Relaxed structures: CuGa5

In CuGa5, one Cu atom in 4 was replaced by Co or Ni. All runs used one cell of 24 atoms, in which the atoms and the lattice relaxed.

CuGa5 (I4/mcm), relaxed in PBEsol (GPAW):
{"group": "I4/mcm", "cell": {"a": 6.356, "c": 9.911}, "sites": [["Cu", "4a", 0, 0, 0.25], ["Ga", "4c", 0, 0, 0], ["Ga", "16l", 0.1498, 0.3502, 0.1397]]}

Co substituting for Cu in CuGa5 (I4/mcm), 1 in 4, relaxed in r2SCAN (VASP):
{"group": "P422", "cell": {"a": 6.328, "c": 9.789}, "sites": [["Co", "1b", 0, 0, 0.5], ["Cu", "1a", 0, 0, 0], ["Cu", "1c", 0.5, 0.5, 0], ["Cu", "1d", 0.5, 0.5, 0.5], ["Ga", "2g", 0, 0, 0.2538], ["Ga", "2h", 0.5, 0.5, 0.2535], ["Ga", "8p", 0.1425, 0.3437, 0.606], ["Ga", "8p", 0.1494, 0.3501, 0.8893]]}

Co substituting for Cu in CuGa5 (I4/mcm), 1 in 4, relaxed in PBEsol (GPAW):
{"group": "P422", "cell": {"a": 6.314, "c": 9.84}, "sites": [["Co", "1b", 0, 0, 0.5], ["Cu", "1a", 0, 0, 0], ["Cu", "1c", 0.5, 0.5, 0], ["Cu", "1d", 0.5, 0.5, 0.5], ["Ga", "2g", 0, 0, 0.2535], ["Ga", "2h", 0.5, 0.5, 0.2535], ["Ga", "8p", 0.1433, 0.3435, 0.6064], ["Ga", "8p", 0.1499, 0.3497, 0.889]]}

Ni substituting for Cu in CuGa5 (I4/mcm), 1 in 4, relaxed in r2SCAN (VASP):
{"group": "P422", "cell": {"a": 6.344, "c": 9.808}, "sites": [["Cu", "1a", 0, 0, 0], ["Cu", "1c", 0.5, 0.5, 0], ["Cu", "1d", 0.5, 0.5, 0.5], ["Ga", "2g", 0, 0, 0.2523], ["Ga", "2h", 0.5, 0.5, 0.2518], ["Ga", "8p", 0.1454, 0.3458, 0.6074], ["Ga", "8p", 0.1488, 0.3502, 0.889], ["Ni", "1b", 0, 0, 0.5]]}

Ni substituting for Cu in CuGa5 (I4/mcm), 1 in 4, relaxed in PBEsol (GPAW):
{"group": "P422", "cell": {"a": 6.324, "c": 9.868}, "sites": [["Cu", "1a", 0, 0, 0], ["Cu", "1c", 0.5, 0.5, 0], ["Cu", "1d", 0.5, 0.5, 0.5], ["Ga", "2g", 0, 0, 0.2525], ["Ga", "2h", 0.5, 0.5, 0.2519], ["Ga", "8p", 0.1462, 0.3454, 0.6077], ["Ga", "8p", 0.1494, 0.3497, 0.8889], ["Ni", "1b", 0, 0, 0.5]]}
